Relaxed structures: KYAg10

A uniaxial stress strained KYAg10 along [1-100]. Positive strain is tensile. The atoms and the rest of the lattice relaxed, so that the only stress is the imposed one.

KYAg10 (P6/mmm), -1.6% uniaxial strain along [1-100], relaxed in PBEsol (VASP):
{"group": "Cmmm", "cell": {"a": 5.573, "b": 9.421, "c": 9.193}, "sites": [["Ag", "4i", 0, 0.3339, 0], ["Ag", "4j", 0, 0.3329, 0.5], ["Ag", "4l", 0, 0.5, 0.2524], ["Ag", "8m", 0.25, 0.25, 0.2525], ["K", "2a", 0, 0, 0], ["Y", "2d", 0, 0, 0.5]]}

KYAg10 (P6/mmm), -0.8% uniaxial strain along [1-100], relaxed in PBEsol (VASP):
{"group": "Cmmm", "cell": {"a": 5.549, "b": 9.498, "c": 9.179}, "sites": [["Ag", "4i", 0, 0.3336, 0], ["Ag", "4j", 0, 0.3331, 0.5], ["Ag", "4l", 0, 0.5, 0.2524], ["Ag", "8m", 0.25, 0.25, 0.2525], ["K", "2a", 0, 0, 0], ["Y", "2d", 0, 0, 0.5]]}

KYAg10 (P6/mmm), +0.8% uniaxial strain along [1-100], relaxed in PBEsol (VASP):
{"group": "Cmmm", "cell": {"a": 5.508, "b": 9.651, "c": 9.148}, "sites": [["Ag", "4i", 0, 0.333, 0], ["Ag", "4j", 0, 0.3337, 0.5], ["Ag", "4l", 0, 0.5, 0.2525], ["Ag", "8m", 0.25, 0.25, 0.2525], ["K", "2a", 0, 0, 0], ["Y", "2d", 0, 0, 0.5]]}

KYAg10 (P6/mmm), +1.6% uniaxial strain along [1-100], relaxed in PBEsol (VASP):
{"group": "Cmmm", "cell": {"a": 5.492, "b": 9.728, "c": 9.13}, "sites": [["Ag", "4i", 0, 0.3327, 0], ["Ag", "4j", 0, 0.3341, 0.5], ["Ag", "4l", 0, 0.5, 0.2525], ["Ag", "8m", 0.25, 0.25, 0.2526], ["K", "2a", 0, 0, 0], ["Y", "2d", 0, 0, 0.5]]}

KYAg10 (P6/mmm), +1.6% uniaxial strain along [1-100], other dimensions held, relaxed in PBEsol (VASP):
{"group": "Cmmm", "cell": {"a": 5.528, "b": 9.728, "c": 9.164}, "sites": [["Ag", "4i", 0, 0.3328, 0], ["Ag", "4j", 0, 0.334, 0.5], ["Ag", "4l", 0, 0.5, 0.2526], ["Ag", "8m", 0.25, 0.25, 0.2528], ["K", "2a", 0, 0, 0], ["Y", "2d", 0, 0, 0.5]]}
